Relaxed structures: Mg2Cd4Se5Te

In Mg2Cd4Se5Te, a fraction x of the Se atoms was replaced by S. Every composition used one cell of 12 atoms with 5 of these sites, and the atoms and the lattice relaxed.

Mg2Cd4Se5Te (Cm), relaxed in HSE06 (VASP):
{"group": "Cm", "cell": {"a": 22.581, "b": 4.359, "c": 7.553, "beta": 109.5}, "sites": [["Cd", "2a", 0.1655, 0, 0.497], ["Cd", "2a", 0.1707, 0.5, 0.0061], ["Cd", "2a", 0.3333, 0, 0.9987], ["Cd", "2a", 0.3361, 0.5, 0.5032], ["Mg", "2a", 0.4962, 0.5, 0.0136], ["Mg", "2a", 0.498, 0, 0.4816], ["Se", "2a", 0.0389, 0, 0.3743], ["Se", "2a", 0.2092, 0, 0.8729], ["Se", "2a", 0.2103, 0.5, 0.3801], ["Se", "2a", 0.3758, 0.5, 0.878], ["Se", "2a", 0.3769, 0, 0.3738], ["Te", "2a", 0.039, 0.5, 0.8707]]}

Mg2Cd4Se5Te (Cm), relaxed in PBEsol (VASP):
{"group": "Cm", "cell": {"a": 22.41, "b": 4.331, "c": 7.5, "beta": 109.5}, "sites": [["Cd", "2a", 0.1661, 0, 0.4974], ["Cd", "2a", 0.1709, 0.5, 0.0064], ["Cd", "2a", 0.3329, 0, 0.9983], ["Cd", "2a", 0.336, 0.5, 0.503], ["Mg", "2a", 0.4961, 0.5, 0.0143], ["Mg", "2a", 0.4981, 0, 0.4811], ["Se", "2a", 0.0399, 0, 0.3759], ["Se", "2a", 0.209, 0, 0.8727], ["Se", "2a", 0.2104, 0.5, 0.38], ["Se", "2a", 0.375, 0.5, 0.8772], ["Se", "2a", 0.3762, 0, 0.3729], ["Te", "2a", 0.0394, 0.5, 0.8709]]}

Mg2Cd4Se5Te (Cm), relaxed in r2SCAN (VASP):
{"group": "Cm", "cell": {"a": 22.547, "b": 4.356, "c": 7.545, "beta": 109.51}, "sites": [["Cd", "2a", 0.1653, 0, 0.4968], ["Cd", "2a", 0.1709, 0.5, 0.0065], ["Cd", "2a", 0.3332, 0, 0.9984], ["Cd", "2a", 0.3362, 0.5, 0.5034], ["Mg", "2a", 0.4963, 0.5, 0.0138], ["Mg", "2a", 0.498, 0, 0.4813], ["Se", "2a", 0.0387, 0, 0.3741], ["Se", "2a", 0.2092, 0, 0.8727], ["Se", "2a", 0.2103, 0.5, 0.3805], ["Se", "2a", 0.376, 0.5, 0.8782], ["Se", "2a", 0.3769, 0, 0.3736], ["Te", "2a", 0.039, 0.5, 0.8706]]}

Mg2Cd4Se3S2Te (Cm), relaxed in PBEsol (VASP):
{"group": "Cm", "cell": {"a": 22.058, "b": 4.265, "c": 7.391, "beta": 109.46}, "sites": [["Cd", "2a", 0.1641, 0, 0.5034], ["Cd", "2a", 0.1724, 0.5, 0.0005], ["Cd", "2a", 0.3275, 0, 0.9905], ["Cd", "2a", 0.3373, 0.5, 0.5049], ["Mg", "2a", 0.0011, 0.5, 0.4736], ["Mg", "2a", 0.4985, 0.5, 0.0289], ["S", "2a", 0.0404, 0, 0.3792], ["S", "2a", 0.2069, 0, 0.8702], ["Se", "2a", 0.2098, 0.5, 0.38], ["Se", "2a", 0.3754, 0.5, 0.8812], ["Se", "2a", 0.3774, 0, 0.3685], ["Te", "2a", 0.0393, 0.5, 0.8692]]}

Mg2Cd4Se3S2Te (Cm), relaxed in r2SCAN (VASP):
{"group": "Cm", "cell": {"a": 22.211, "b": 4.29, "c": 7.435, "beta": 109.45}, "sites": [["Cd", "2a", 0.1633, 0, 0.5026], ["Cd", "2a", 0.1725, 0.5, 0.001], ["Cd", "2a", 0.3279, 0, 0.991], ["Cd", "2a", 0.3374, 0.5, 0.5052], ["Mg", "2a", 0.0008, 0.5, 0.4742], ["Mg", "2a", 0.4985, 0.5, 0.0274], ["S", "2a", 0.0391, 0, 0.3767], ["S", "2a", 0.2073, 0, 0.8702], ["Se", "2a", 0.2097, 0.5, 0.3808], ["Se", "2a", 0.3763, 0.5, 0.882], ["Se", "2a", 0.378, 0, 0.3694], ["Te", "2a", 0.0392, 0.5, 0.8693]]}

Mg2Cd4Se2S3Te (Cm), relaxed in PBEsol (VASP):
{"group": "Cm", "cell": {"a": 21.882, "b": 4.234, "c": 7.338, "beta": 109.46}, "sites": [["Cd", "2a", 0.1638, 0, 0.485], ["Cd", "2a", 0.1731, 0.5, 0.0202], ["Cd", "2a", 0.3343, 0.5, 0.5088], ["Cd", "2a", 0.3348, 0, 0.9919], ["Mg", "2a", 0.0023, 0.5, 0.477], ["Mg", "2a", 0.4922, 0.5, 0.0188], ["S", "2a", 0.0395, 0, 0.3717], ["S", "2a", 0.2102, 0.5, 0.3853], ["S", "2a", 0.3746, 0.5, 0.8762], ["Se", "2a", 0.2088, 0, 0.8684], ["Se", "2a", 0.3773, 0, 0.3734], ["Te", "2a", 0.039, 0.5, 0.8733]]}

Mg2Cd4Se2S3Te (Cm), relaxed in r2SCAN (VASP):
{"group": "Cm", "cell": {"a": 22.033, "b": 4.26, "c": 7.384, "beta": 109.48}, "sites": [["Cd", "2a", 0.163, 0, 0.4842], ["Cd", "2a", 0.1731, 0.5, 0.0192], ["Cd", "2a", 0.3344, 0.5, 0.5097], ["Cd", "2a", 0.3352, 0, 0.9923], ["Mg", "2a", 0.0017, 0.5, 0.4772], ["Mg", "2a", 0.4928, 0.5, 0.0187], ["S", "2a", 0.0382, 0, 0.3705], ["S", "2a", 0.21, 0.5, 0.385], ["S", "2a", 0.3759, 0.5, 0.8781], ["Se", "2a", 0.2092, 0, 0.8679], ["Se", "2a", 0.3777, 0, 0.3741], ["Te", "2a", 0.0388, 0.5, 0.873]]}

Mg2Cd4SeS4Te (Cm), relaxed in HSE06 (VASP):
{"group": "Cm", "cell": {"a": 21.916, "b": 4.232, "c": 7.334, "beta": 109.47}, "sites": [["Cd", "2a", 0.1654, 0, 0.4954], ["Cd", "2a", 0.1747, 0.5, 0.0114], ["Cd", "2a", 0.3311, 0, 0.9878], ["Cd", "2a", 0.3344, 0.5, 0.5095], ["Mg", "2a", 0.0016, 0.5, 0.4767], ["Mg", "2a", 0.4927, 0.5, 0.0199], ["S", "2a", 0.0397, 0, 0.3734], ["S", "2a", 0.2089, 0, 0.8696], ["S", "2a", 0.2099, 0.5, 0.3826], ["S", "2a", 0.3747, 0.5, 0.8788], ["Se", "2a", 0.3772, 0, 0.3713], ["Te", "2a", 0.0397, 0.5, 0.8736]]}

Mg2Cd4SeS4Te (Cm), relaxed in PBEsol (VASP):
{"group": "Cm", "cell": {"a": 21.737, "b": 4.204, "c": 7.277, "beta": 109.4}, "sites": [["Cd", "2a", 0.166, 0, 0.4955], ["Cd", "2a", 0.1751, 0.5, 0.0122], ["Cd", "2a", 0.3303, 0, 0.9866], ["Cd", "2a", 0.3344, 0.5, 0.5092], ["Mg", "2a", 0.0021, 0.5, 0.4767], ["Mg", "2a", 0.4922, 0.5, 0.0208], ["S", "2a", 0.0409, 0, 0.3751], ["S", "2a", 0.2083, 0, 0.8691], ["S", "2a", 0.2101, 0.5, 0.3827], ["S", "2a", 0.3736, 0.5, 0.8776], ["Se", "2a", 0.3768, 0, 0.3701], ["Te", "2a", 0.0401, 0.5, 0.8745]]}

Mg2Cd4SeS4Te (Cm), relaxed in r2SCAN (VASP):
{"group": "Cm", "cell": {"a": 21.879, "b": 4.231, "c": 7.327, "beta": 109.45}, "sites": [["Cd", "2a", 0.1651, 0, 0.495], ["Cd", "2a", 0.1751, 0.5, 0.012], ["Cd", "2a", 0.331, 0, 0.9871], ["Cd", "2a", 0.3344, 0.5, 0.5099], ["Mg", "2a", 0.0016, 0.5, 0.4767], ["Mg", "2a", 0.4928, 0.5, 0.0201], ["S", "2a", 0.0394, 0, 0.3734], ["S", "2a", 0.2087, 0, 0.869], ["S", "2a", 0.2099, 0.5, 0.3831], ["S", "2a", 0.3748, 0.5, 0.8791], ["Se", "2a", 0.3771, 0, 0.3709], ["Te", "2a", 0.0399, 0.5, 0.8738]]}

Mg2Cd4S5Te (Cm), relaxed in PBEsol (VASP):
{"group": "Cm", "cell": {"a": 21.564, "b": 4.173, "c": 7.228, "beta": 109.44}, "sites": [["Cd", "2a", 0.166, 0, 0.4968], ["Cd", "2a", 0.175, 0.5, 0.0121], ["Cd", "2a", 0.3326, 0, 0.9969], ["Cd", "2a", 0.337, 0.5, 0.5036], ["Mg", "2a", 0.4928, 0.5, 0.0214], ["Mg", "2a", 0.4965, 0, 0.4701], ["S", "2a", 0.0395, 0, 0.3766], ["S", "2a", 0.2097, 0, 0.8716], ["S", "2a", 0.2115, 0.5, 0.3838], ["S", "2a", 0.3738, 0.5, 0.8764], ["S", "2a", 0.376, 0, 0.3704], ["Te", "2a", 0.0395, 0.5, 0.8703]]}

Mg2Cd4S5Te (Cm), relaxed in r2SCAN (VASP):
{"group": "Cm", "cell": {"a": 21.706, "b": 4.201, "c": 7.278, "beta": 109.48}, "sites": [["Cd", "2a", 0.1652, 0, 0.4961], ["Cd", "2a", 0.1749, 0.5, 0.012], ["Cd", "2a", 0.3329, 0, 0.9972], ["Cd", "2a", 0.3373, 0.5, 0.5043], ["Mg", "2a", 0.4931, 0.5, 0.0206], ["Mg", "2a", 0.4966, 0, 0.4708], ["S", "2a", 0.0381, 0, 0.3743], ["S", "2a", 0.2099, 0, 0.8715], ["S", "2a", 0.2114, 0.5, 0.3841], ["S", "2a", 0.3748, 0.5, 0.8778], ["S", "2a", 0.3767, 0, 0.3712], ["Te", "2a", 0.0391, 0.5, 0.8701]]}
